Relaxed structures from a DFT study of C on O's site in BaTiO3 (R3m)

They can include metastable forms and reference structures, such as a clean host or a free molecule. Learned potentials proposed many of the starting structures, and made any amorphous part.

A periodic cell (Ba26CO77Ti26, charge +6), relaxed in r2SCAN:
130
Lattice="-2.8399 11.4772 -4.6628 -8.5196 -1.6396 -9.3255 -5.6797 6.5584 9.3255" pbc="T T T"
O -9.926 4.113 -11.554
O -9.961 9.088 -11.556
Ti -11.342 9.804 -10.562
O -9.997 5.831 -9.27
O -11.366 8.226 -9.256
Ba -8.461 8.279 -9.321
O -12.841 10.626 -9.191
O -9.839 10.629 -9.193
O -8.532 3.211 -8.98
Ti -8.479 1.492 -8.288
Ti -11.313 6.699 -8.215
Ti -8.44 11.497 -8.227
Ba -8.528 5.295 -7.216
Ba -5.634 9.871 -6.964
O -5.703 4.848 -6.86
O -12.779 7.403 -6.901
O -9.959 7.47 -6.931
O -7.107 7.467 -6.876
Ba -11.335 9.848 -6.917
O -8.479 9.865 -6.863
O -8.518 0.124 -6.837
O -11.189 4.77 -6.826
O -12.744 12.335 -6.81
O -9.939 12.347 -6.819
O -7.617 2.834 -6.337
Ti -8.458 8.319 -5.862
Ti -5.389 3.353 -5.776
Ti -11.333 13.15 -5.838
Ti -11.574 3.307 -5.726
C -8.029 3.543 -5.34
O -9.272 3.741 -5.054
Ba -11.345 6.646 -4.651
O -5.684 1.642 -4.575
O -11.221 1.688 -4.618
O -7.136 4.07 -4.573
O -4.247 4.106 -4.579
Ba -5.636 6.623 -4.633
O -7.083 9.034 -4.556
O -4.27 9.042 -4.557
Ba -14.152 11.51 -4.642
Ba -8.5 11.514 -4.623
O -5.653 11.454 -4.555
O -15.562 13.971 -4.572
Ba -17.019 16.362 -4.645
O -4.221 -0.76 -4.535
O -8.53 6.455 -4.526
O -12.722 9.061 -4.548
O -9.932 9.06 -4.539
O -11.333 11.491 -4.515
O -12.756 13.998 -4.536
Ba -8.534 1.22 -4.343
Ti -11.33 9.884 -3.559
Ti -5.655 9.87 -3.575
Ti -14.15 14.797 -3.582
Ti -2.691 5.024 -3.476
Ti -8.468 5.14 -3.21
O -8.515 3.301 -2.26
Ba -5.634 3.296 -2.253
O -9.952 5.722 -2.266
Ba -2.795 8.235 -2.332
Ba -14.167 8.258 -2.323
Ba -8.488 8.299 -2.285
Ba -5.704 13.068 -2.281
Ba -11.313 13.161 -2.297
O -4.2 0.866 -2.228
Ba -11.347 3.265 -2.246
O -2.806 3.256 -2.206
O -12.716 5.782 -2.191
O -7.086 5.758 -2.235
O -4.27 5.768 -2.21
O -11.33 8.179 -2.197
O -5.65 8.187 -2.212
O -12.813 10.681 -2.191
O -9.913 10.696 -2.196
O -7.103 10.702 -2.212
O -4.203 10.712 -2.245
O -14.177 13.12 -2.242
O -8.498 13.114 -2.211
O -12.715 15.631 -2.207
Ti -2.888 1.697 -1.203
Ti -11.367 6.617 -1.202
Ti -8.515 11.508 -1.237
Ti -14.111 11.599 -1.234
Ti -5.53 6.668 -1.141
Ba -2.817 4.98 0.023
Ba -11.319 9.906 0.023
Ba -5.679 9.87 0.022
O -12.745 12.353 0.032
Ba -8.516 14.773 0.047
O -7.045 2.518 0.117
O -4.23 2.478 0.095
O -11.325 4.918 0.118
O -5.642 4.906 0.13
Ba -8.478 4.95 0.101
O -12.72 7.41 0.142
O -9.884 7.391 0.096
O -7.094 7.405 0.108
O -4.244 7.406 0.101
O -8.498 9.831 0.125
O -9.942 12.338 0.129
O -7.067 12.363 0.12
O -11.31 14.759 0.123
O -1.394 2.483 0.161
Ti -5.673 3.311 1.099
Ti -8.483 8.207 1.07
Ti -11.272 13.189 1.116
Ti -5.712 13.067 1.154
O -4.143 4.094 2.431
Ba -11.287 6.532 2.388
Ba -5.662 6.612 2.364
O -9.993 9.005 2.407
Ba -8.47 11.512 2.355
O -5.67 11.492 2.436
O -9.907 13.949 2.434
O -7.098 13.974 2.419
O -8.483 16.378 2.446
O -7.057 4.143 2.452
O -8.472 6.556 2.458
O -7.048 9.065 2.458
Ti -8.457 4.952 3.432
Ti -5.666 9.86 3.436
Ti -8.485 14.791 3.434
Ba -8.453 8.225 4.695
O -6.996 5.787 4.784
O -4.144 5.772 4.784
O -5.631 8.2 4.786
O -7.099 10.696 4.787
O -8.494 13.098 4.778
Ti -5.754 6.669 5.867
O -7.043 7.412 7.091

A periodic cell (Ba26CO77Ti26, charge +5, atomic moments summing to 0.8 μB), relaxed in r2SCAN:
130
Lattice="-2.8399 11.4772 -4.6628 -8.5196 -1.6396 -9.3255 -5.6797 6.5584 9.3255" pbc="T T T"
O -9.928 4.107 -11.523
O -9.964 9.09 -11.541
Ti -11.329 9.892 -10.57
Ba -8.479 8.256 -9.312
O -9.974 5.79 -9.19
O -11.357 8.212 -9.22
O -12.799 10.726 -9.204
O -9.875 10.671 -9.188
O -7.102 10.694 -9.201
O -8.462 3.234 -9.088
Ti -8.521 1.518 -8.347
Ti -11.288 6.693 -8.21
Ti -8.458 11.477 -8.217
Ba -8.375 5.219 -7.044
Ba -5.665 9.856 -6.95
O -8.458 0.119 -6.86
O -5.72 4.862 -6.868
O -12.789 7.382 -6.873
O -9.939 7.417 -6.896
O -7.101 7.476 -6.864
O -8.505 9.85 -6.871
Ba -11.341 9.865 -6.929
O -12.756 12.35 -6.878
O -11.291 4.663 -6.788
O -9.942 12.337 -6.82
O -9.15 2.688 -6.623
C -9.913 3.288 -5.84
Ti -8.481 8.294 -5.847
Ti -11.337 13.151 -5.845
Ti -5.464 3.45 -5.636
O -9.711 3.946 -4.79
O -5.698 1.644 -4.585
O -11.386 1.712 -4.642
O -7.072 4.068 -4.589
O -4.212 4.146 -4.551
O -8.501 6.498 -4.552
Ba -11.34 6.589 -4.637
Ba -5.616 6.649 -4.612
O -12.735 9.04 -4.555
O -9.94 9.041 -4.554
Ba -14.151 11.516 -4.635
Ba -8.521 11.505 -4.62
O -15.584 13.971 -4.561
O -9.951 13.964 -4.56
Ba -17.019 16.368 -4.646
O -7.084 9.053 -4.546
O -4.279 9.062 -4.529
O -11.355 11.464 -4.531
O -5.675 11.472 -4.545
O -12.788 13.975 -4.54
Ba -8.383 1.476 -4.381
Ti -11.334 9.854 -3.556
Ti -5.669 9.886 -3.562
Ti -14.158 14.797 -3.57
Ti -2.677 5.035 -3.455
Ti -8.29 5.03 -3.406
Ba -11.347 3.286 -2.266
Ba -5.64 3.309 -2.258
O -9.936 5.708 -2.306
O -7.063 5.75 -2.273
Ba -14.155 8.242 -2.329
Ba -8.49 8.235 -2.3
Ba -2.794 8.262 -2.308
Ba -11.345 13.135 -2.3
Ba -5.722 13.089 -2.272
O -4.225 0.857 -2.235
O -8.512 3.279 -2.241
O -2.826 3.264 -2.204
O -12.74 5.783 -2.198
O -4.259 5.782 -2.183
O -11.332 8.169 -2.227
O -5.65 8.193 -2.192
O -12.81 10.68 -2.197
O -9.918 10.665 -2.208
O -7.102 10.694 -2.206
O -4.207 10.753 -2.215
O -14.195 13.098 -2.204
O -8.539 13.08 -2.214
O -12.76 15.619 -2.217
Ti -11.314 6.557 -1.275
Ti -2.911 1.69 -1.214
Ti -8.521 11.487 -1.235
Ti -14.104 11.554 -1.187
Ti -5.533 6.666 -1.138
Ba -8.506 4.954 0.027
Ba -11.312 9.877 0.018
Ba -5.68 9.879 0.031
O -4.277 2.475 0.091
O -1.431 2.495 0.138
O -11.331 4.901 0.105
O -5.694 4.902 0.105
Ba -2.829 4.98 0.053
O -12.746 7.408 0.137
O -9.898 7.401 0.092
O -7.125 7.421 0.115
O -4.248 7.395 0.125
O -8.518 9.838 0.134
O -12.752 12.343 0.079
O -9.963 12.326 0.133
O -7.06 12.353 0.127
O -11.348 14.743 0.123
Ba -8.624 14.698 0.094
Ti -5.725 3.299 1.075
Ti -8.534 8.222 1.084
Ti -11.296 13.17 1.132
Ti -5.668 13.068 1.165
Ba -5.765 6.65 2.331
O -4.386 4.035 2.382
O -7.131 4.131 2.441
Ba -11.29 6.546 2.361
O -10.08 9.036 2.449
Ba -8.48 11.505 2.365
O -5.655 11.502 2.423
O -9.92 13.941 2.445
O -7.111 13.985 2.436
O -8.512 6.559 2.455
O -7.067 9.082 2.47
O -8.53 16.38 2.464
Ti -8.499 4.942 3.423
Ti -5.659 9.853 3.456
Ti -8.473 14.797 3.45
Ti -3.43 4.877 3.627
Ba -8.509 8.238 4.68
O -7.088 5.791 4.797
O -5.69 8.212 4.788
O -7.095 10.718 4.796
O -8.488 13.113 4.806
O -4.347 5.811 4.865
Ti -5.826 6.666 5.863
O -7.096 7.417 7.115

A periodic cell (Ba26CO77Ti26, charge +6), relaxed in r2SCAN:
130
Lattice="-2.8399 11.4772 -4.6628 -8.5196 -1.6396 -9.3255 -5.6797 6.5584 9.3255" pbc="T T T"
Ba -11.333 9.8 -13.94
O -9.925 4.161 -11.625
O -9.936 9.103 -11.534
Ti -11.303 9.834 -10.529
Ba -8.49 8.238 -9.293
O -9.967 5.865 -9.215
O -11.342 8.25 -9.202
O -9.912 10.706 -9.232
O -7.079 10.681 -9.241
O -8.681 3.174 -9.111
O -12.791 10.695 -9.122
Ti -11.322 6.705 -8.199
Ti -8.588 11.534 -8.203
Ti -8.292 1.651 -8.103
Ba -8.496 4.999 -6.95
Ba -5.682 9.805 -6.982
O -8.633 0.069 -6.904
O -7.202 2.463 -6.892
O -11.338 4.688 -6.925
O -5.696 4.902 -6.876
O -12.789 7.409 -6.872
O -9.958 7.397 -6.889
O -7.142 7.406 -6.885
O -8.524 9.819 -6.892
Ba -11.353 9.88 -6.933
O -9.932 12.324 -6.895
O -12.763 12.361 -6.876
Ti -8.514 8.235 -5.896
Ti -11.389 13.158 -5.88
Ti -5.572 3.386 -5.79
Ti -11.375 3.442 -5.533
O -11.34 1.666 -4.724
O -9.935 4.068 -4.625
O -4.275 4.114 -4.574
Ba -11.343 6.635 -4.625
Ba -5.658 6.599 -4.647
O -7.082 9.059 -4.578
O -4.294 9.056 -4.562
Ba -14.183 11.518 -4.619
Ba -8.546 11.461 -4.615
O -12.78 13.981 -4.554
O -9.931 13.958 -4.554
O -5.683 1.623 -4.542
Ba -8.498 1.65 -4.546
O -7.13 4.12 -4.542
O -8.524 6.541 -4.549
O -12.77 9.058 -4.532
O -9.966 9.062 -4.546
O -11.363 11.479 -4.54
O -5.657 11.51 -4.545
O -15.586 13.993 -4.54
Ti -2.755 5.011 -3.557
Ti -5.698 9.832 -3.595
Ti -11.361 9.867 -3.564
Ti -14.168 14.8 -3.572
Ti -8.394 5.02 -3.475
Ba -5.669 3.347 -2.293
O -4.33 5.813 -2.25
Ba -8.533 8.236 -2.311
Ba -14.181 8.271 -2.313
Ba -2.822 8.271 -2.344
Ba -11.385 13.135 -2.283
O -4.237 0.823 -2.239
O -2.821 3.22 -2.15
Ba -11.351 3.302 -2.245
O -8.516 3.268 -2.208
O -12.753 5.75 -2.241
O -9.969 5.754 -2.248
O -7.12 5.761 -2.247
O -11.366 8.188 -2.212
O -5.707 8.207 -2.244
O -7.167 10.645 -2.202
O -4.168 10.639 -2.178
O -12.823 10.696 -2.181
O -9.941 10.706 -2.212
O -14.183 13.131 -2.215
O -8.493 13.132 -2.215
O -12.712 15.62 -2.219
Ba -5.653 12.742 -1.939
Ti -2.858 1.54 -1.346
Ti -11.338 6.565 -1.272
Ti -5.646 6.676 -1.21
Ti -8.578 11.475 -1.218
Ti -14.135 11.585 -1.216
Ba -2.81 5.334 -0.169
Ba -8.547 4.988 0.021
Ba -11.348 9.871 0.035
O -4.211 2.466 0.138
O -11.35 4.922 0.117
O -12.874 7.374 0.079
O -9.938 7.414 0.111
O -7.142 7.414 0.099
O -4.29 7.484 0.076
O -8.544 9.838 0.118
Ba -5.703 9.829 0.063
O -12.79 12.302 0.101
O -9.98 12.318 0.108
O -11.354 14.729 0.111
Ba -8.541 14.736 0.081
O -5.649 4.863 0.166
O -7.079 12.333 0.206
O -2.064 2.78 0.58
C -3.303 3 0.883
Ti -8.545 8.222 1.081
Ti -11.344 13.143 1.114
Ti -5.949 3.341 1.206
Ti -5.679 13.07 1.228
O -3.69 3.709 1.891
Ba -5.694 6.636 2.344
Ba -11.323 6.587 2.373
Ba -8.516 11.495 2.359
O -9.911 13.962 2.419
O -7.096 14.004 2.443
O -8.511 16.391 2.442
O -7.019 4.133 2.467
O -8.504 6.552 2.45
O -10.003 9.049 2.45
O -7.052 9.07 2.452
O -5.67 11.506 2.466
Ti -8.509 14.788 3.421
Ti -8.613 5.017 3.519
Ti -5.67 9.855 3.456
Ba -8.523 8.252 4.646
O -4.285 5.726 4.711
O -8.519 13.11 4.748
O -7.055 5.791 4.802
O -5.67 8.191 4.786
O -7.137 10.688 4.775
Ti -5.735 6.63 5.823
O -7.051 7.409 7.128

A periodic cell (Ba12CO35Ti12, charge +6), relaxed in r2SCAN:
60
Lattice="-5.6797 6.5584 -4.6628 2.8399 8.198 4.6628 5.6797 6.5584 -4.6628" pbc="T T T"
Ba -0.008 13.054 -9.247
Ba -0.037 9.819 -6.967
O 1.429 12.224 -6.978
O -2.858 9.737 -6.874
O -1.43 12.261 -6.862
O -0.002 14.714 -6.861
Ti -0.146 13.049 -5.693
Ba 2.546 11.207 -4.786
O -2.829 6.47 -4.565
O 1.347 8.916 -4.603
O -4.237 8.973 -4.587
O -1.412 8.957 -4.555
Ba -2.861 11.438 -4.579
O -0.08 11.413 -4.573
O -1.388 13.888 -4.595
Ba -0.028 16.377 -4.568
O 2.801 16.368 -4.612
O 2.842 6.494 -4.479
O 1.458 13.894 -4.549
O 1.411 18.819 -4.46
O 4.354 9.24 -4.377
C 4.298 12.983 -3.932
Ti -0.106 9.714 -3.591
Ti -2.938 4.99 -3.464
Ti 2.633 14.915 -3.53
Ti 2.913 4.894 -3.445
Ti 5.867 9.532 -3.392
O 3.493 12.96 -2.925
Ba -2.848 8.121 -2.282
O 0.04 8.173 -2.286
Ba 2.835 8.165 -2.315
O 6.959 10.663 -2.284
Ba -0.003 13.034 -2.279
O 4.272 15.489 -2.27
Ba -0.066 3.216 -2.205
O 1.398 5.633 -2.196
O -1.37 5.723 -2.225
O -1.439 10.588 -2.225
O 1.731 10.74 -2.232
O -2.761 13.053 -2.245
O -1.374 15.527 -2.217
O 1.443 15.474 -2.25
O 5.675 17.876 -2.249
Ba 5.987 13.139 -1.942
Ti 0.081 6.574 -1.397
Ti 5.545 16.318 -1.245
Ti -0.089 16.353 -1.214
Ti -2.702 11.437 -1.145
Ti 2.698 11.359 -0.799
O 4.257 12.228 -0.054
O -1.397 7.465 -0.028
Ba 2.847 14.686 0.011
O 1.459 7.352 0.116
Ba 0.003 9.809 0.057
O 2.874 9.776 0.123
O -1.426 12.222 0.052
O 1.416 12.271 0.093
O -0.569 5.473 0.421
Ti 2.749 8.092 1.237
O 1.461 8.965 2.45

A periodic cell (Ba26CO77Ti26, charge +6), relaxed in r2SCAN:
130
Lattice="-2.8399 11.4772 -4.6628 -8.5196 -1.6396 -9.3255 -5.6797 6.5584 9.3255" pbc="T T T"
O -9.926 4.11 -11.532
O -10.003 9.055 -11.518
Ti -11.391 9.785 -10.521
O -9.955 5.834 -9.292
Ba -8.504 8.239 -9.287
O -11.413 8.245 -9.223
O -12.83 10.705 -9.21
O -9.941 10.678 -9.209
O -7.142 10.666 -9.222
O -14.189 13.132 -9.235
O -9.134 3.836 -8.843
C -9.943 4.793 -8.538
Ti -8.563 11.462 -8.237
Ti -8.357 1.421 -8.076
Ti -11.575 6.795 -8.126
O -10.742 4.772 -7.527
Ba -5.713 9.82 -6.972
O -8.545 0.045 -6.868
O -7.267 2.535 -6.93
O -5.629 4.865 -6.851
O -12.772 7.311 -6.872
O -9.955 7.382 -6.9
O -7.136 7.445 -6.864
O -8.56 9.825 -6.89
Ba -11.39 9.893 -6.928
O -12.789 12.324 -6.872
O -10.002 12.326 -6.879
Ba -8.198 5.064 -6.613
Ti -8.566 8.252 -5.898
Ti -11.419 13.112 -5.881
Ti -5.588 3.287 -5.812
Ti -11.518 3.225 -5.477
O -9.952 4.078 -4.752
Ba -14.237 11.491 -4.67
O -5.717 1.615 -4.575
O -4.264 4.075 -4.576
Ba -11.365 6.602 -4.577
Ba -5.672 6.617 -4.617
O -9.989 9.036 -4.565
Ba -2.875 11.443 -4.641
Ba -8.577 11.471 -4.633
O -5.675 11.487 -4.56
O -12.835 13.971 -4.55
Ba -8.502 1.639 -4.542
O -7.127 4.118 -4.464
O -8.547 6.538 -4.47
O -12.782 9.032 -4.548
O -4.31 9.045 -4.542
O -7.103 9.068 -4.547
O -11.408 11.456 -4.533
O -9.964 13.946 -4.539
O -15.625 13.969 -4.546
Ti -11.388 9.825 -3.574
Ti -5.723 9.862 -3.579
Ti -14.225 14.782 -3.584
Ti -2.92 4.977 -3.508
Ti -8.481 4.967 -3.43
O -2.866 3.18 -2.254
Ba -5.745 3.26 -2.308
O -4.313 5.73 -2.284
Ba -14.258 8.187 -2.286
Ba -8.553 8.234 -2.311
Ba -2.899 8.208 -2.34
O -14.209 13.12 -2.255
Ba -11.367 13.128 -2.313
Ba -5.747 13.094 -2.297
O -4.265 0.802 -2.233
Ba -11.381 3.284 -2.228
O -8.575 3.268 -2.22
O -9.988 5.72 -2.234
O -12.772 5.762 -2.21
O -7.128 5.754 -2.207
O -11.369 8.167 -2.223
O -5.704 8.161 -2.205
O -12.818 10.618 -2.175
O -9.933 10.693 -2.214
O -7.144 10.697 -2.219
O -4.249 10.701 -2.206
O -8.53 13.135 -2.218
O -12.754 15.6 -2.211
Ti -14.135 11.556 -1.362
Ti -11.37 6.552 -1.252
Ti -2.984 1.594 -1.219
Ti -5.757 6.609 -1.187
Ti -8.556 11.484 -1.238
Ba -3.169 4.696 -0.144
Ba -8.556 4.925 0.044
Ba -11.315 9.858 0.049
Ba -5.775 9.86 0.013
Ba -8.578 14.735 0.045
O -4.329 2.398 0.08
O -11.395 4.919 0.126
O -5.757 4.87 0.124
O -12.785 7.443 0.083
O -9.908 7.394 0.118
O -7.108 7.389 0.098
O -4.225 7.408 0.136
O -8.545 9.816 0.124
O -12.8 12.295 0.11
O -9.989 12.324 0.104
O -7.092 12.335 0.122
O -11.378 14.732 0.106
O -1.365 2.72 0.273
Ti -5.814 3.239 1.12
Ti -8.548 8.192 1.098
Ti -11.366 13.135 1.079
Ti -5.705 12.996 1.177
O -3.978 4.231 2.414
Ba -11.315 6.531 2.384
O -8.508 6.527 2.446
Ba -5.746 6.537 2.374
O -10.004 8.999 2.446
Ba -8.554 11.499 2.35
O -5.684 11.46 2.415
O -9.932 13.964 2.435
O -7.14 13.962 2.441
O -8.524 16.385 2.425
O -7.093 4.096 2.453
O -7.076 9.039 2.46
Ti -8.549 4.921 3.441
Ti -8.541 14.781 3.404
Ti -5.838 9.863 3.57
O -4.268 5.797 4.736
Ba -8.562 8.184 4.699
O -7.109 10.652 4.74
O -7.077 5.766 4.794
O -5.701 8.196 4.787
O -8.538 13.056 4.782
Ti -5.826 6.625 5.87
O -7.107 7.377 7.111

A periodic cell (Ba12CO35Ti12, charge +6), relaxed in r2SCAN:
60
Lattice="-5.6797 6.5584 -4.6628 2.8399 8.198 4.6628 5.6797 6.5584 -4.6628" pbc="T T T"
Ba 0.016 13.093 -9.286
Ba 0.008 9.832 -6.98
O -1.366 12.253 -6.942
O 1.431 12.314 -6.947
O -0.01 14.755 -6.913
Ti -0.04 13.203 -5.822
O -2.806 6.621 -4.651
Ba 0.071 6.652 -4.651
O -4.195 9.042 -4.68
O -1.417 9.047 -4.687
Ba 2.829 11.438 -4.722
Ba -2.79 11.489 -4.699
O 1.408 9.057 -4.59
O 4.362 9.135 -4.582
O -1.402 13.94 -4.613
O 1.46 13.924 -4.611
O 4.283 13.976 -4.6
Ba 0.117 16.356 -4.613
O 2.781 16.392 -4.637
O 0.06 11.429 -4.476
Ti -0.084 9.739 -3.656
Ti 5.881 9.812 -3.719
Ti 2.836 14.701 -3.616
Ti -3.005 4.902 -3.42
Ba 2.989 7.939 -2.687
O -2.831 3.336 -2.359
O 2.865 12.98 -2.367
Ba 0.01 3.332 -2.261
O -1.416 5.758 -2.3
Ba -2.861 8.188 -2.335
O -0.075 8.202 -2.331
O -1.488 10.693 -2.254
O 7.027 10.682 -2.262
Ba 0 13.061 -2.311
Ba 5.716 13.164 -2.34
O -1.376 15.545 -2.272
O 1.431 15.541 -2.282
O 4.281 15.601 -2.298
O 1.394 5.805 -2.246
O 1.844 10.178 -1.693
Ti -0.112 6.557 -1.378
Ti 5.686 16.297 -1.283
Ti -2.9 11.38 -1.227
Ti 0.12 16.241 -1.153
Ti 2.827 11.89 -0.928
C 2.21 9.466 -0.657
O 1.769 8.315 -0.325
O 5.741 14.813 -0.146
O 7.092 12.32 0.033
O -1.417 12.381 0.036
O 1.442 12.385 0.042
O 4.321 12.373 -0.021
O 0.05 4.971 0.112
Ba -0.327 9.948 0.081
O 3.111 10.011 0.081
Ti 5.812 12.966 1.218
Ti 3.024 8.14 1.423
O 2.788 6.569 2.294
O 1.475 9.057 2.265
O 5.679 11.497 2.286

A periodic cell (Ba12CO35Ti12, charge +6), relaxed in HSE06:
60
Lattice="-5.6797 6.5584 -4.6628 2.8399 8.198 4.6628 5.6797 6.5584 -4.6628" pbc="T T T"
Ba 0.032 9.846 -6.982
O 1.339 12.304 -6.976
O -2.86 9.747 -6.926
O 2.79 9.755 -6.912
Ti -2.72 8.297 -5.873
Ti 0.108 13.084 -5.851
O -1.453 8.986 -4.678
O -0.05 11.442 -4.656
Ba 2.858 11.496 -4.674
O 1.356 13.835 -4.661
O 4.165 13.957 -4.709
O -2.855 6.473 -4.579
O -4.269 8.941 -4.649
O 4.197 8.924 -4.647
O 1.323 9.039 -4.608
O 2.795 16.36 -4.63
O 2.77 6.478 -4.54
Ba -0.113 15.995 -4.466
O 1.534 18.928 -4.483
Ti 5.652 9.531 -3.749
Ti 0.02 9.857 -3.678
Ti 2.867 14.917 -3.595
Ti -2.789 5.07 -3.478
Ti 2.828 5.191 -3.283
Ba 5.578 13.339 -2.612
Ba 0.017 13.146 -2.361
O 4.158 15.564 -2.36
O -1.487 5.69 -2.301
O 1.324 5.658 -2.329
O -0.072 8.149 -2.345
Ba -2.853 8.2 -2.343
Ba 2.785 8.213 -2.289
O -1.558 10.639 -2.334
O 1.321 10.611 -2.314
O 1.376 15.5 -2.298
O 4.188 5.781 -2.242
O 5.626 8.286 -2.247
O 3.012 12.773 -2.159
O 6.697 11.126 -1.538
Ti -0.039 6.753 -1.263
Ti 5.695 16.437 -1.297
Ti -2.555 11.565 -1.198
Ti 2.442 11.419 -1.129
C 6.316 11.834 -0.549
O 5.098 12.033 -0.242
O 1.292 7.346 -0.106
O 2.911 9.89 -0.07
Ba 2.841 14.764 -0.069
Ba 2.768 4.949 0.023
Ba -0.022 9.826 0.013
O -1.392 12.261 -0.017
Ba -2.839 14.718 -0.043
O 4.106 7.339 0.089
O 1.409 12.289 0.074
O -0.093 4.683 0.427
Ti 2.905 8.15 1.209
O 4.114 8.935 2.331
O 1.304 9.04 2.347
Ba 2.823 11.445 2.31
O 2.78 6.515 2.373

A periodic cell (Ba12CO35Ti12, charge +5, net moment 1 μB), relaxed in HSE06:
60
Lattice="-5.6797 6.5584 -4.6628 2.8399 8.198 4.6628 5.6797 6.5584 -4.6628" pbc="T T T"
Ba 0.093 9.85 -6.975
O -1.342 12.305 -6.985
O -2.773 9.751 -6.922
O 2.824 9.791 -6.884
O 1.441 12.323 -6.91
O 0.109 14.796 -6.889
Ti -2.666 8.258 -5.851
Ti 0.19 13.235 -5.869
Ba -2.748 11.518 -4.672
Ba 2.894 11.51 -4.652
O 2.902 6.437 -4.571
O -4.222 9.004 -4.579
O -1.403 8.979 -4.625
O 1.399 9.02 -4.581
O 4.282 9.022 -4.581
O -0.001 11.411 -4.598
O 1.443 13.871 -4.595
O 1.481 18.791 -4.637
O -2.82 6.517 -4.533
O 4.24 13.92 -4.537
O 2.862 16.293 -4.535
Ba 0.231 16.249 -4.42
Ti 5.71 9.7 -3.759
Ti 0.049 9.837 -3.683
Ti 3.147 5.027 -3.47
Ti 2.985 14.773 -3.544
Ti -2.755 5.109 -3.407
Ba -0.03 13.182 -2.377
Ba 5.904 13.358 -2.446
O -1.413 5.688 -2.258
O 1.449 5.678 -2.316
O 0.016 8.066 -2.263
Ba -2.7 8.207 -2.296
Ba 2.867 8.164 -2.34
O 1.231 10.571 -2.286
O -2.825 13.104 -2.269
O 4.292 15.534 -2.261
O -1.672 10.65 -2.24
O 2.896 12.813 -2.179
O 1.421 15.506 -2.18
O 5.053 10.838 -2.009
Ti 0.196 6.58 -1.258
Ti 5.728 16.453 -1.312
C 4.323 11.447 -1.227
Ti 2.262 11.419 -1.111
Ti -2.598 11.691 -1.046
O 4.505 12.093 -0.19
Ba -2.746 14.797 -0.053
O 1.458 7.36 -0.028
O 4.261 7.429 0.033
Ba -0.069 9.749 0.014
O 2.825 9.853 -0.044
Ba 2.931 14.74 -0.004
O -1.363 12.316 0.051
O 1.35 12.305 0.143
O 0.095 4.805 0.172
Ti 3.008 8.266 1.074
O 4.24 9.005 2.297
Ba 2.918 11.478 2.301
O 1.411 9.118 2.383

A periodic cell (Ba12CO35Ti12, charge +4), relaxed in HSE06:
60
Lattice="-5.6797 6.5584 -4.6628 2.8399 8.198 4.6628 5.6797 6.5584 -4.6628" pbc="T T T"
O -1.375 12.29 -6.957
O -2.821 9.786 -6.915
Ba 0.092 9.842 -6.947
O 2.843 9.789 -6.881
O 1.437 12.299 -6.909
O 0.07 14.726 -6.926
Ti -2.71 8.261 -5.855
Ti 0.173 13.233 -5.88
Ba 0.082 6.591 -4.657
Ba 2.865 11.509 -4.675
O 2.864 6.415 -4.559
O -1.404 9.006 -4.596
O 1.394 9.028 -4.562
O 4.26 9.014 -4.572
O -0.006 11.413 -4.579
Ba -2.751 11.526 -4.644
O 1.438 13.895 -4.628
O 2.849 16.321 -4.561
O -2.819 6.524 -4.529
O -4.21 9.031 -4.545
O 4.24 13.932 -4.528
O 1.497 18.805 -4.547
Ba 0.216 16.247 -4.382
Ti 5.693 9.729 -3.774
Ti 0.027 9.856 -3.642
Ti 3.145 4.996 -3.454
Ti 2.986 14.75 -3.54
Ti -2.728 5.09 -3.438
Ba -0.072 13.193 -2.376
Ba 5.884 13.351 -2.388
O -1.419 5.718 -2.253
O 1.419 5.687 -2.305
Ba -2.716 8.205 -2.288
Ba 2.862 8.187 -2.324
O 1.315 10.636 -2.283
O 2.723 13.069 -2.279
O -1.423 15.573 -2.294
O 4.288 15.557 -2.263
O 0.026 8.086 -2.234
O -1.58 10.629 -2.218
O -2.866 12.996 -2.204
O 1.401 15.577 -2.161
O 5.412 10.763 -2.028
C 4.362 11.197 -1.471
Ti 5.72 16.453 -1.295
Ti 0.182 6.564 -1.25
Ti 2.399 11.601 -1.245
Ti -2.584 11.618 -1.003
O 4.431 11.929 -0.41
O 1.46 7.342 0.011
Ba -0.001 9.786 0.005
O 2.786 9.785 0.04
Ba -2.754 14.778 -0.038
O 0.046 4.818 0.104
O 4.255 7.416 0.055
O -1.344 12.298 0.066
O 1.42 12.326 0.154
Ti 2.963 8.301 1.047
Ba 2.91 11.476 2.27
O 1.407 9.094 2.421

A periodic cell (Ba12CO35Ti12, charge +3, net moment 1 μB), relaxed in HSE06:
60
Lattice="-5.6797 6.5584 -4.6628 2.8399 8.198 4.6628 5.6797 6.5584 -4.6628" pbc="T T T"
O 1.391 12.319 -6.985
O 0.04 14.771 -6.983
O -2.808 9.793 -6.932
O -1.367 12.356 -6.922
O 2.829 9.757 -6.812
Ti -0.048 13.215 -5.998
Ba 2.665 11.592 -4.789
Ba -2.729 11.516 -4.728
O -2.83 6.462 -4.572
O 2.834 6.566 -4.567
O -4.227 8.968 -4.637
O -1.359 9.021 -4.566
O 1.426 8.991 -4.564
O 0.01 11.409 -4.59
O 4.211 13.893 -4.575
O 1.431 13.964 -4.619
O 2.855 16.332 -4.594
Ba 0.048 16.408 -4.635
Ti 2.821 14.757 -3.668
Ti 0.021 9.837 -3.647
Ti 6.133 9.908 -3.499
O 4.043 9.837 -3.384
C 4.179 10.519 -2.403
Ba 0 13.145 -2.401
Ba 2.81 18.055 -2.367
Ba -2.734 8.174 -2.345
O -4.14 10.652 -2.279
Ba 5.724 13.145 -2.346
O 4.235 15.531 -2.3
O -1.358 15.59 -2.259
O 1.409 15.565 -2.264
O -1.431 5.691 -2.247
O 1.343 5.692 -2.213
Ba 2.613 7.989 -2.249
O -0.028 8.068 -2.196
O 1.434 10.639 -2.21
O -1.406 10.682 -2.228
O 2.854 12.973 -2.235
O -2.779 13.069 -2.23
Ti -0.067 6.47 -1.268
Ti 5.499 16.308 -1.336
Ti 0.03 16.397 -1.338
Ti -2.669 11.533 -1.241
Ti 2.587 11.554 -1.116
O 4.26 7.412 0.035
Ba -0.008 9.783 -0.01
Ba 2.804 14.743 -0.009
O 0.055 4.808 0.118
O 2.872 9.802 0.077
O -1.415 12.282 0.085
O 1.372 12.267 0.097
O 4.291 12.299 0.073
O 7.048 12.327 0.068
O 1.489 7.399 0.164
Ti 2.869 8.218 1.05
Ti 5.661 13.082 1.002
Ti -0.082 13.184 1.108
Ba 2.833 11.458 2.308
O 1.386 9.072 2.521
Ba 2.833 8.163 4.618
